Relaxed structures: Ti5MoZn4

Films of Ti5MoZn4 with (110) faces were cut to different thicknesses. Each has the bulk's composition, and bare surfaces. The in-plane lattice was held at the bulk's, and all atoms relaxed.

The (110) surface of Ti5MoZn4 (P4/mmm), 4.5 Å film, relaxed in r2SCAN:
20
Lattice="15.3109 0 0 0 4.4903 0 0 0 15.2344" pbc="T T F"
Zn 1.411 0 6.07
Zn 13.9 0 6.07
Zn 4.616 0 6.505
Mo 7.655 0 6.536
Zn 10.695 0 6.505
Ti 6.254 2.245 6.596
Ti 9.057 2.245 6.596
Ti 0 2.245 6.845
Ti 2.826 2.245 6.846
Ti 12.485 2.245 6.846
Ti 0 0 8.389
Ti 2.826 0 8.388
Ti 12.485 0 8.388
Ti 6.254 0 8.638
Ti 9.057 0 8.638
Zn 4.616 2.245 8.73
Mo 7.655 2.245 8.698
Zn 10.695 2.245 8.73
Zn 1.411 2.245 9.164
Zn 13.9 2.245 9.164

The (110) surface of Ti5MoZn4 (P4/mmm), 4.5 Å film, relaxed in PBEsol:
20
Lattice="15.0979 0 0 0 4.4688 0 0 0 15.2344" pbc="T T F"
Zn 1.389 0 6.057
Zn 13.709 0 6.057
Zn 4.541 0 6.489
Zn 10.556 0 6.489
Mo 7.549 0 6.563
Ti 6.156 2.234 6.596
Ti 8.942 2.234 6.596
Ti 0 2.234 6.861
Ti 2.772 2.234 6.852
Ti 12.326 2.234 6.852
Ti 0 0 8.374
Ti 2.772 0 8.382
Ti 12.326 0 8.382
Ti 6.156 0 8.638
Ti 8.942 0 8.638
Zn 4.541 2.234 8.745
Mo 7.549 2.234 8.671
Zn 10.556 2.234 8.745
Zn 1.389 2.234 9.177
Zn 13.709 2.234 9.177

The (110) surface of Ti5MoZn4 (P4/mmm), 6.7 Å film, relaxed in r2SCAN:
30
Lattice="15.3109 0 0 0 4.4903 0 0 0 17.4687" pbc="T T F"
Zn 1.528 0 6.427
Zn 13.783 0 6.427
Zn 4.606 0 6.526
Mo 7.655 0 6.475
Zn 10.705 0 6.526
Ti 0 2.245 6.466
Ti 6.247 2.245 6.521
Ti 9.064 2.245 6.521
Ti 3.02 2.245 6.673
Ti 12.291 2.245 6.673
Ti 0 0 8.734
Ti 3.022 0 8.734
Ti 6.192 0 8.734
Ti 9.119 0 8.734
Ti 12.289 0 8.734
Zn 1.41 2.245 8.734
Zn 4.724 2.245 8.734
Mo 7.655 2.245 8.734
Zn 10.587 2.245 8.734
Zn 13.901 2.245 8.734
Ti 3.02 2.245 10.796
Ti 12.291 2.245 10.796
Zn 4.606 0 10.943
Zn 10.705 0 10.943
Ti 6.247 2.245 10.948
Ti 9.064 2.245 10.948
Zn 1.528 0 11.041
Mo 7.655 0 10.994
Zn 13.783 0 11.041
Ti 0 2.245 11.003

The (110) surface of Ti5MoZn4 (P4/mmm), 6.7 Å film, relaxed in PBEsol:
30
Lattice="15.0979 0 0 0 4.4688 0 0 0 17.4687" pbc="T T F"
Zn 1.5 0 6.417
Zn 13.598 0 6.417
Zn 4.534 0 6.53
Mo 7.549 0 6.521
Zn 10.563 0 6.53
Ti 0 2.234 6.464
Ti 6.158 2.234 6.528
Ti 8.94 2.234 6.528
Ti 2.963 2.234 6.701
Ti 12.134 2.234 6.701
Ti 0 0 8.734
Ti 2.969 0 8.734
Ti 6.098 0 8.734
Ti 9 0 8.734
Ti 12.129 0 8.734
Zn 1.369 2.234 8.734
Zn 4.658 2.234 8.734
Mo 7.549 2.234 8.734
Zn 10.44 2.234 8.734
Zn 13.729 2.234 8.734
Ti 2.963 2.234 10.767
Ti 12.134 2.234 10.767
Zn 4.534 0 10.939
Mo 7.549 0 10.948
Zn 10.563 0 10.939
Ti 6.158 2.234 10.941
Ti 8.94 2.234 10.941
Ti 0 2.234 11.005
Zn 1.5 0 11.051
Zn 13.598 0 11.051

The (110) surface of Ti5MoZn4 (P4/mmm), 8.9 Å film, relaxed in r2SCAN:
40
Lattice="15.3109 0 0 0 4.4903 0 0 0 19.7031" pbc="T T F"
Zn 1.604 0 6.248
Zn 13.707 0 6.248
Zn 4.545 0 6.522
Mo 7.655 0 6.458
Zn 10.766 0 6.522
Ti 0 2.245 6.494
Ti 6.239 2.245 6.53
Ti 9.072 2.245 6.53
Ti 2.908 2.245 6.76
Ti 12.402 2.245 6.76
Ti 0 0 8.434
Ti 3.01 0 8.738
Ti 6.194 0 8.671
Ti 9.116 0 8.671
Ti 12.301 0 8.738
Mo 7.655 2.245 8.722
Zn 4.675 2.245 8.785
Zn 10.636 2.245 8.785
Zn 1.355 2.245 8.919
Zn 13.956 2.245 8.919
Zn 1.355 0 10.784
Zn 13.956 0 10.784
Zn 4.675 0 10.918
Zn 10.636 0 10.918
Mo 7.655 0 10.981
Ti 3.01 2.245 10.966
Ti 6.194 2.245 11.032
Ti 9.116 2.245 11.032
Ti 12.301 2.245 10.966
Ti 0 2.245 11.269
Ti 2.908 0 12.943
Ti 12.402 0 12.943
Ti 0 0 13.209
Ti 6.239 0 13.173
Ti 9.072 0 13.173
Zn 4.545 2.245 13.181
Mo 7.655 2.245 13.245
Zn 10.766 2.245 13.181
Zn 1.604 2.245 13.455
Zn 13.707 2.245 13.455

The (110) surface of Ti5MoZn4 (P4/mmm), 8.9 Å film, relaxed in PBEsol:
40
Lattice="15.0979 0 0 0 4.4688 0 0 0 19.7031" pbc="T T F"
Zn 1.57 0 6.228
Zn 13.527 0 6.228
Zn 4.486 0 6.504
Mo 7.549 0 6.512
Zn 10.611 0 6.504
Ti 0 2.234 6.534
Ti 6.147 2.234 6.551
Ti 8.951 2.234 6.551
Ti 2.861 2.234 6.769
Ti 12.237 2.234 6.769
Ti 0 0 8.427
Ti 2.966 0 8.712
Ti 6.101 0 8.674
Ti 8.997 0 8.674
Ti 12.131 0 8.712
Mo 7.549 2.234 8.739
Zn 4.59 2.234 8.805
Zn 10.508 2.234 8.805
Zn 1.343 2.234 8.938
Zn 13.754 2.234 8.938
Zn 1.343 0 10.765
Zn 13.754 0 10.765
Zn 4.59 0 10.899
Zn 10.508 0 10.899
Mo 7.549 0 10.964
Ti 2.966 2.234 10.991
Ti 6.101 2.234 11.029
Ti 8.997 2.234 11.029
Ti 12.131 2.234 10.991
Ti 0 2.234 11.276
Ti 2.861 0 12.934
Ti 12.237 0 12.934
Ti 0 0 13.169
Ti 6.147 0 13.152
Ti 8.951 0 13.152
Zn 4.486 2.234 13.199
Mo 7.549 2.234 13.192
Zn 10.611 2.234 13.199
Zn 1.57 2.234 13.475
Zn 13.527 2.234 13.475
